Relaxed structures: TiZrO4

Hydrostatic pressure was applied to TiZrO4. The atoms and the lattice relaxed at each pressure.

TiZrO4 (R-3m), at 9 GPa, relaxed in PBEsol (GPAW):
{"group": "R-3m", "cell": {"a": 3.471, "c": 16.615}, "sites": [["O", "6c", 0, 0, 0.13], ["O", "6c", 0, 0, 0.3784], ["Ti", "3b", 0, 0, 0.5], ["Zr", "3a", 0, 0, 0]]}
